LiSnAs (P3m1)

LiSnAs was modelled from LiSnP (P3m1) by replacing P by As.

r2SCAN+rVV10: meta-GGA DFT (VASP), gave the structure
HSE06: hybrid DFT (VASP), at the r2SCAN+rVV10 geometry
rev-vdW-DF2: plane-wave DFT (Quantum ESPRESSO), relaxed for itself
LDA: plane-wave DFT (GPAW), relaxed for itself

Computing times, on virtual CPUs of a shared Intel Xeon server
Method | k-points | One run
r2SCAN+rVV10 (VASP) | 11×11×7 | not given
rev-vdW-DF2 (Quantum ESPRESSO) | 11×11×7 | 3.5 min on 2 CPUs
LDA (GPAW) | 11×11×7 | not given
r2SCAN (VASP) | 11×11×7 | not given
HSE06 (VASP) | 10×10×6 | not given
One run is the wall time to compute the 3-atom cell from scratch, at fixed geometry with those k-points, plus any analysis of its bands, orbitals and charges, which differs between methods. HSE06 (VASP) takes its exact exchange from every second k-point along each axis.

The Fermi velocity is from interpolated bands, which at times puts it 10 to 20% too low. The density of states is a broadened average over interpolated bands, and can be 20% or more from the value at the Fermi level itself.

data_LiSnAs
_symmetry_space_group_name_H-M 'P3m1'
_symmetry_Int_Tables_number 156
_cell_length_a 3.936
_cell_length_b 3.936
_cell_length_c 5.321
_cell_angle_alpha 90
_cell_angle_beta 90
_cell_angle_gamma 120
loop_
_atom_site_label
_atom_site_fract_x
_atom_site_fract_y
_atom_site_fract_z
Li1 0 0 0.0108
As1 0.6667 0.3333 0.7435
Sn1 0.3333 0.6667 0.4702

Property | r2SCAN+rVV10 | HSE06 | rev-vdW-DF2 | LDA
Band gap (eV) | 0.18 | 0.31 | 0.00 | 0.00
Formation energy (eV/atom) | −0.372 | n/a | −0.331 | −0.306
Volume per atom (Å³) | 23.80 | n/a | 24.00 | 22.23
Density of states at E_F (states/eV per atom) | n/a | n/a | 0.12 | 0.16
Mean Fermi velocity (10⁵ m/s) | n/a | n/a | n/a | 4.1

At 0 K, rev-vdW-DF2 in the program VASP finds no imaginary vibration at the zone centre.